Relaxed structures: HfNb2C2

In HfNb2C2, one Nb atom in 14 was replaced by V, Mo or W. All runs used one cell of 35 atoms, in which the atoms and the lattice relaxed.

HfNb2C2 (C2/m), relaxed in HISS:
{"group": "C2/m", "cell": {"a": 5.384, "b": 9.833, "c": 3.209, "beta": 126.53}, "sites": [["C", "4h", 0, 0.166, 0.5], ["Hf", "2a", 0, 0, 0], ["Nb", "4g", 0, 0.3135, 0]]}

V substituting for Nb in HfNb2C2 (C2/m), 1 in 14, relaxed in r2SCAN:
35
Lattice="6.4371 4.3481 0 1.6068 -6.5185 -4.9259 -1.6068 6.5185 -4.9259" pbc="T T T"
C 1.606 -0.008 -8.218
C 4.828 4.347 -8.222
Nb 1.606 2.169 -8.022
Nb 4.833 2.163 -8.025
V 6.436 0.002 -6.871
Nb 3.221 -0.001 -6.751
Nb 0 4.349 -6.747
Nb 3.221 4.344 -6.747
Nb 6.437 4.319 -6.739
C 3.217 -2.172 -6.558
C 6.436 2.082 -6.565
C 0.003 2.158 -6.55
C 3.224 2.172 -6.552
C 3.218 6.535 -6.55
Hf 1.6 -6.478 -4.927
Hf 1.603 -2.215 -4.929
Hf 4.831 -2.129 -4.929
Hf 4.834 2.134 -4.927
Hf 1.609 2.178 -4.921
Hf 1.611 6.515 -4.921
Hf 4.829 6.521 -4.925
C 3.217 -2.172 -3.297
C -0.025 2.172 -3.276
C 3.221 2.183 -3.292
C 6.436 2.176 -3.296
C 3.246 6.521 -3.276
Nb 3.221 0.006 -3.096
Nb 6.436 0.002 -3.082
Nb -0.008 4.332 -3.097
Nb 3.228 4.361 -3.097
Nb 6.431 4.359 -3.1
Nb 1.606 2.175 -1.825
Nb 4.827 2.204 -1.814
C 1.603 0.002 -1.626
C 4.829 4.441 -1.639

V substituting for Nb in HfNb2C2 (C2/m), 1 in 14, relaxed in PBEsol:
35
Lattice="6.3899 4.3269 0 1.5953 -6.4871 -4.8818 -1.5953 6.4871 -4.8818" pbc="T T T"
C 1.594 -0.008 -8.14
C 4.793 4.325 -8.143
Nb 1.596 2.158 -7.955
Nb 4.798 2.153 -7.96
V 6.389 0.002 -6.804
Nb 3.199 -0.001 -6.684
Nb 0 4.327 -6.681
Nb 3.197 4.324 -6.681
Nb 6.39 4.296 -6.673
C 3.194 -2.162 -6.503
C 0.003 2.147 -6.496
C 6.388 2.073 -6.509
C 3.2 2.162 -6.497
C 3.194 6.504 -6.496
Hf 1.59 -6.445 -4.882
Hf 1.592 -2.205 -4.885
Hf 4.795 -2.118 -4.885
Hf 4.798 2.122 -4.882
Hf 1.597 2.168 -4.876
Hf 1.6 6.483 -4.876
Hf 4.793 6.489 -4.881
C 3.194 -2.162 -3.264
C 3.198 2.172 -3.259
C 6.389 2.166 -3.262
C -0.024 2.162 -3.244
C 3.221 6.489 -3.244
Nb 3.196 0.006 -3.073
Nb 6.389 0.002 -3.063
Nb -0.007 4.312 -3.076
Nb 3.204 4.339 -3.076
Nb 6.385 4.338 -3.078
Nb 1.594 2.165 -1.802
Nb 4.792 2.194 -1.791
C 1.592 0.002 -1.615
C 4.794 4.418 -1.627

V substituting for Nb in HfNb2C2 (C2/m), 1 in 14, relaxed in HSE06:
35
Lattice="6.4154 4.3201 0 1.6013 -6.4763 -4.9227 -1.6013 6.4763 -4.9227" pbc="T T T"
C 1.601 -0.008 -8.208
C 4.812 4.319 -8.212
Nb 1.601 2.155 -8.007
Nb 4.817 2.151 -8.012
V 6.414 0.002 -6.878
Nb 3.212 0 -6.756
Nb 0 4.32 -6.751
Nb 3.21 4.317 -6.751
Nb 6.416 4.29 -6.745
C 3.206 -2.158 -6.558
C 6.414 2.067 -6.566
C 3.213 2.159 -6.551
C 0.003 2.143 -6.55
C 3.207 6.494 -6.55
Hf 1.595 -6.434 -4.924
Hf 1.598 -2.201 -4.926
Hf 4.814 -2.115 -4.926
Hf 4.817 2.119 -4.924
Hf 1.603 2.163 -4.917
Hf 1.607 6.474 -4.917
Hf 4.813 6.478 -4.925
C 3.206 -2.158 -3.29
C -0.031 2.158 -3.267
C 3.21 2.168 -3.285
C 6.415 2.162 -3.289
C 3.241 6.479 -3.267
Nb 3.21 0.005 -3.084
Nb 6.414 0.002 -3.071
Nb -0.007 4.305 -3.087
Nb 3.217 4.332 -3.087
Nb 6.41 4.33 -3.089
Nb 1.599 2.161 -1.833
Nb 4.811 2.191 -1.822
C 1.598 0.002 -1.628
C 4.812 4.414 -1.643

V substituting for Nb in HfNb2C2 (C2/m), 1 in 14, relaxed in HISS:
35
Lattice="6.4048 4.3058 0 1.5981 -6.454 -4.9096 -1.5981 6.454 -4.9096" pbc="T T T"
C 1.599 -0.008 -8.186
C 4.804 4.305 -8.19
Nb 1.598 2.148 -7.985
Nb 4.808 2.144 -7.99
V 6.403 0.003 -6.861
Nb 3.207 0.001 -6.739
Nb 0.001 4.305 -6.734
Nb 3.204 4.302 -6.734
Nb 6.405 4.276 -6.728
C 3.201 -2.15 -6.542
C 0.004 2.136 -6.532
C 6.404 2.058 -6.55
C 3.208 2.152 -6.534
C 3.201 6.472 -6.532
Hf 1.591 -6.412 -4.911
Hf 1.594 -2.194 -4.913
Hf 4.807 -2.106 -4.913
Hf 4.81 2.112 -4.911
Hf 1.601 2.156 -4.904
Hf 1.604 6.452 -4.904
Hf 4.805 6.457 -4.913
C 3.201 -2.15 -3.282
C -0.035 2.15 -3.254
C 3.204 2.161 -3.276
C 6.404 2.154 -3.28
C 3.24 6.457 -3.254
Nb 3.205 0.006 -3.075
Nb 6.403 0.003 -3.062
Nb -0.007 4.29 -3.077
Nb 3.212 4.317 -3.077
Nb 6.4 4.315 -3.08
Nb 1.597 2.153 -1.83
Nb 4.803 2.183 -1.818
C 1.596 0.002 -1.624
C 4.804 4.401 -1.64

Mo substituting for Nb in HfNb2C2 (C2/m), 1 in 14, relaxed in r2SCAN:
35
Lattice="6.4383 4.3559 0 1.6071 -6.5303 -4.9336 -1.6071 6.5303 -4.9336" pbc="T T T"
C 1.609 -0.005 -8.233
C 4.829 4.354 -8.237
Nb 1.612 2.173 -8.034
Nb 4.834 2.169 -8.037
Nb 3.224 0 -6.758
Mo 6.437 0.002 -6.824
Nb 6.44 4.335 -6.753
Nb -0.001 4.357 -6.762
Nb 3.222 4.352 -6.762
C 3.218 -2.176 -6.566
C 6.437 2.145 -6.567
C 0.001 2.167 -6.567
C 3.225 2.178 -6.562
C 3.22 6.542 -6.567
Hf 1.606 -6.495 -4.928
Hf 1.61 -2.21 -4.932
Hf 4.826 -2.141 -4.932
Hf 4.83 2.143 -4.928
Hf 1.61 2.177 -4.931
Hf 1.611 6.532 -4.931
Hf 4.83 6.532 -4.933
C 3.218 -2.176 -3.302
C 0.001 2.178 -3.306
C 3.22 2.183 -3.3
C 6.438 2.18 -3.303
C 3.221 6.531 -3.306
Nb 3.216 0.005 -3.1
Nb 6.437 0.002 -3.101
Nb -0.004 4.346 -3.102
Nb 3.225 4.363 -3.102
Nb 6.433 4.365 -3.104
Nb 1.604 2.178 -1.824
Nb 4.827 2.2 -1.82
C 1.604 0 -1.628
C 4.83 4.389 -1.633

Mo substituting for Nb in HfNb2C2 (C2/m), 1 in 14, relaxed in PBEsol:
35
Lattice="6.3913 4.335 0 1.5962 -6.5 -4.8888 -1.5962 6.5 -4.8888" pbc="T T T"
C 1.597 -0.004 -8.154
C 4.793 4.333 -8.157
Nb 1.6 2.163 -7.966
Nb 4.798 2.16 -7.97
Mo 6.39 0.001 -6.762
Nb 3.201 0 -6.691
Nb -0.001 4.335 -6.695
Nb 3.198 4.333 -6.695
Nb 6.393 4.314 -6.686
C 3.195 -2.166 -6.509
C 6.39 2.132 -6.51
C 0 2.157 -6.511
C 3.201 2.168 -6.505
C 3.197 6.511 -6.511
Hf 1.595 -6.465 -4.884
Hf 1.598 -2.2 -4.887
Hf 4.791 -2.132 -4.887
Hf 4.795 2.133 -4.884
Hf 1.598 2.167 -4.886
Hf 1.599 6.501 -4.886
Hf 4.794 6.501 -4.89
C 3.195 -2.166 -3.268
C -0.001 2.168 -3.272
C 3.196 2.172 -3.266
C 6.391 2.17 -3.268
C 3.198 6.5 -3.272
Nb 3.193 0.004 -3.077
Nb 6.39 0.001 -3.08
Nb -0.003 4.327 -3.08
Nb 3.2 4.341 -3.08
Nb 6.387 4.342 -3.081
Nb 1.592 2.168 -1.802
Nb 4.792 2.189 -1.797
C 1.592 0 -1.617
C 4.795 4.371 -1.622

Mo substituting for Nb in HfNb2C2 (C2/m), 1 in 14, relaxed in HSE06:
35
Lattice="6.4141 4.3262 0 1.6013 -6.486 -4.9329 -1.6013 6.486 -4.9329" pbc="T T T"
C 1.603 -0.005 -8.229
C 4.811 4.324 -8.231
Nb 1.607 2.158 -8.022
Nb 4.816 2.152 -8.027
Nb 3.214 0 -6.766
Mo 6.413 0.002 -6.83
Nb -0.001 4.329 -6.772
Nb 3.21 4.321 -6.772
Nb 6.416 4.302 -6.762
C 3.206 -2.161 -6.568
C 6.413 2.131 -6.571
C 0.001 2.152 -6.571
C 3.213 2.164 -6.564
C 3.208 6.498 -6.571
Hf 1.6 -6.451 -4.926
Hf 1.604 -2.195 -4.93
Hf 4.807 -2.128 -4.93
Hf 4.811 2.128 -4.926
Hf 1.604 2.161 -4.93
Hf 1.605 6.489 -4.93
Hf 4.812 6.488 -4.933
C 3.206 -2.161 -3.298
C -0.001 2.163 -3.303
C 3.207 2.168 -3.296
C 6.414 2.166 -3.298
C 3.21 6.486 -3.303
Nb 3.204 0.006 -3.089
Nb 6.413 0.002 -3.091
Nb -0.004 4.315 -3.093
Nb 3.213 4.335 -3.093
Nb 6.408 4.338 -3.094
Nb 1.596 2.164 -1.833
Nb 4.808 2.187 -1.829
C 1.598 0 -1.631
C 4.812 4.359 -1.638

Mo substituting for Nb in HfNb2C2 (C2/m), 1 in 14, relaxed in HISS:
35
Lattice="6.4045 4.3108 0 1.5983 -6.4622 -4.9217 -1.5983 6.4622 -4.9217" pbc="T T T"
C 1.6 -0.005 -8.21
C 4.803 4.309 -8.212
Nb 1.604 2.149 -8.003
Nb 4.809 2.142 -8.007
Nb 3.208 -0.001 -6.751
Mo 6.403 0.002 -6.815
Nb -0.001 4.314 -6.758
Nb 3.206 4.304 -6.758
Nb 6.406 4.286 -6.748
C 3.201 -2.153 -6.552
C 0.002 2.144 -6.557
C 6.403 2.125 -6.556
C 3.203 6.474 -6.557
C 3.208 2.156 -6.549
Hf 1.597 -6.426 -4.914
Hf 1.601 -2.187 -4.919
Hf 4.8 -2.119 -4.919
Hf 4.804 2.12 -4.914
Hf 1.601 2.153 -4.919
Hf 1.603 6.466 -4.919
Hf 4.805 6.464 -4.922
C 3.201 -2.153 -3.29
C 0 2.155 -3.297
C 3.203 2.161 -3.289
C 6.404 2.158 -3.29
C 3.204 6.463 -3.297
Nb 3.199 0.007 -3.082
Nb 6.403 0.002 -3.082
Nb -0.004 4.297 -3.085
Nb 3.208 4.321 -3.085
Nb 6.398 4.325 -3.085
Nb 1.595 2.157 -1.83
Nb 4.801 2.181 -1.826
C 1.595 0 -1.628
C 4.804 4.342 -1.634

W substituting for Nb in HfNb2C2 (C2/m), 1 in 14, relaxed in r2SCAN:
35
Lattice="6.4377 4.3544 0 1.6066 -6.5275 -4.9332 -1.6066 6.5275 -4.9332" pbc="T T T"
C 1.61 -0.003 -8.233
C 4.828 4.353 -8.236
Nb 1.612 2.171 -8.03
Nb 4.829 2.174 -8.04
Nb 3.225 0 -6.755
W 6.436 0.002 -6.828
Nb 6.439 4.328 -6.752
Nb 0 4.354 -6.76
Nb 3.222 4.351 -6.76
C 3.217 -2.175 -6.565
C 6.436 2.132 -6.567
C 0.001 2.164 -6.566
C 3.222 2.179 -6.56
C 3.22 6.541 -6.566
Hf 1.606 -6.483 -4.929
Hf 1.61 -2.218 -4.932
Hf 4.825 -2.132 -4.932
Hf 4.828 2.134 -4.929
Hf 1.605 2.175 -4.927
Hf 1.616 6.531 -4.927
Hf 4.829 6.53 -4.942
C 3.217 -2.175 -3.301
C -0.013 2.177 -3.301
C 3.218 2.181 -3.299
C 6.438 2.179 -3.303
C 3.234 6.529 -3.301
Nb -0.002 0.003 -3.107
Nb 3.216 0.007 -3.097
Nb 6.436 0.002 -3.102
Nb 0 4.35 -3.106
Nb 3.221 4.356 -3.106
Nb 1.603 2.178 -1.822
Nb 4.827 2.204 -1.819
C 1.606 -0.001 -1.627
C 4.83 4.4 -1.634

W substituting for Nb in HfNb2C2 (C2/m), 1 in 14, relaxed in PBEsol:
35
Lattice="6.3902 4.3342 0 1.5956 -6.4984 -4.889 -1.5956 6.4984 -4.889" pbc="T T T"
C 1.598 -0.003 -8.155
C 4.792 4.333 -8.158
Nb 1.601 2.162 -7.964
Nb 4.794 2.165 -7.974
W 6.389 0.002 -6.759
Nb 3.201 0 -6.689
Nb -0.001 4.333 -6.694
Nb 3.198 4.333 -6.694
Nb 6.391 4.31 -6.687
C 3.194 -2.165 -6.51
C 6.389 2.125 -6.511
C 0.001 2.155 -6.512
C 3.198 2.169 -6.505
C 3.196 6.511 -6.512
Hf 1.595 -6.458 -4.886
Hf 1.598 -2.205 -4.888
Hf 4.79 -2.126 -4.888
Hf 4.793 2.127 -4.886
Hf 1.594 2.165 -4.884
Hf 1.603 6.501 -4.884
Hf 4.793 6.5 -4.897
C 3.194 -2.165 -3.267
C -0.012 2.167 -3.268
C 3.194 2.17 -3.266
C 6.39 2.169 -3.269
C 3.208 6.499 -3.268
Nb -0.001 0.002 -3.085
Nb 3.192 0.005 -3.075
Nb 6.389 0.002 -3.083
Nb 0 4.331 -3.083
Nb 3.197 4.335 -3.083
Nb 1.591 2.168 -1.8
Nb 4.791 2.192 -1.797
C 1.594 -0.001 -1.616
C 4.794 4.377 -1.622

W substituting for Nb in HfNb2C2 (C2/m), 1 in 14, relaxed in HSE06:
35
Lattice="6.4142 4.3259 0 1.6009 -6.4849 -4.9334 -1.6009 6.4849 -4.9334" pbc="T T T"
C 1.604 -0.003 -8.23
C 4.81 4.324 -8.232
Nb 1.607 2.157 -8.021
Nb 4.812 2.158 -8.031
Nb 3.214 0 -6.765
W 6.413 0.002 -6.831
Nb -0.001 4.327 -6.771
Nb 3.21 4.322 -6.771
Nb 6.416 4.299 -6.763
C 3.206 -2.161 -6.568
C 6.413 2.123 -6.571
C 0.001 2.15 -6.572
C 3.21 2.165 -6.564
C 3.208 6.498 -6.572
Hf 1.601 -6.444 -4.929
Hf 1.604 -2.2 -4.931
Hf 4.807 -2.122 -4.931
Hf 4.81 2.123 -4.929
Hf 1.6 2.16 -4.928
Hf 1.609 6.488 -4.928
Hf 4.812 6.487 -4.941
C 3.206 -2.161 -3.297
C -0.011 2.163 -3.3
C 3.206 2.167 -3.296
C 6.414 2.165 -3.298
C 3.221 6.486 -3.3
Nb 3.204 0.007 -3.087
Nb 6.413 0.002 -3.093
Nb 0 4.32 -3.097
Nb 3.21 4.328 -3.097
Nb 6.412 4.331 -3.097
Nb 1.596 2.164 -1.831
Nb 4.809 2.19 -1.83
C 1.6 -0.001 -1.631
C 4.812 4.366 -1.638

W substituting for Nb in HfNb2C2 (C2/m), 1 in 14, relaxed in HISS:
35
Lattice="6.4041 4.3099 0 1.5976 -6.4599 -4.9224 -1.5976 6.4599 -4.9224" pbc="T T T"
C 1.601 -0.003 -8.212
C 4.803 4.308 -8.213
Nb 1.604 2.148 -8.002
Nb 4.805 2.149 -8.012
W 6.402 0.003 -6.816
Nb 0 4.311 -6.756
Nb 3.205 4.305 -6.756
Nb 3.209 0 -6.75
Nb 6.406 4.282 -6.748
C 3.2 -2.152 -6.553
C 0.002 2.142 -6.557
C 6.403 2.115 -6.557
C 3.203 6.474 -6.557
C 3.205 2.157 -6.549
Hf 1.598 -6.419 -4.917
Hf 1.601 -2.191 -4.92
Hf 4.799 -2.113 -4.92
Hf 4.803 2.115 -4.917
Hf 1.597 2.151 -4.917
Hf 1.608 6.464 -4.917
Hf 4.805 6.463 -4.93
C 3.2 -2.152 -3.29
C -0.011 2.154 -3.293
C 3.201 2.159 -3.289
C 6.404 2.157 -3.291
C 3.216 6.461 -3.293
Nb -0.002 0.007 -3.09
Nb 3.198 0.008 -3.08
Nb 6.402 0.003 -3.085
Nb 0 4.302 -3.09
Nb 3.205 4.313 -3.09
Nb 1.594 2.156 -1.827
Nb 4.801 2.183 -1.826
C 1.597 -0.001 -1.627
C 4.804 4.35 -1.634
